Tetragonal KCu2BN2 from first principles

This crystal was derived from KLi2BN2 (I4/mmm; itself made from KNa2BN2 by substitution) by replacing Li by Cu.

Method
The geometry is from LDA (VASP, 520 eV cutoff) under symmetry constraints. Values from the machine-learned potential PET-OMat-S follow a separate relaxation.

Computing times, on virtual CPUs of a shared server
Method | k-points | One run
LDA (VASP) | 10×10×10 | 1.8 min on 1 CPU
PET-OMat-S | n/a | under 1 s on 1 CPU
One run is the wall time to compute the 6-atom cell from scratch, at fixed geometry with those k-points, plus any analysis of its bands, orbitals and charges, which differs between methods.

A machine-learned potential finds that this structure, once disturbed, distorts and gains at least 189 meV per atom.

Structure
The crystal is tetragonal, I4/mmm (No. 139), with a = 3.769 Å, c = 9.445 Å. Its sites are Cu 4d (0, 1/2, 1/4); B 2a (0, 0, 0); N 4e (0, 0, 0.142); K 2b (0, 0, 1/2). K has 4 B at 2.66 Å; Cu has 4 N at 2.14 Å.

Properties
Method | Band gap (eV) | Formation energy (eV/atom) | Volume per atom (Å³) | Highest TO phonon at Γ (cm⁻¹)
LDA | 0.42 | −0.131 | 11.18 | 1645
PET-OMat-S | n/a | 0.033 | 12.21 | 1597

In LDA the gap is indirect; the valence edge is mainly Cu d and N p. Local-orbital RPBE in the program SIESTA disagrees on the band gap, giving 0.07 eV.

Stability
At 0 K, LDA finds it unstable against strain.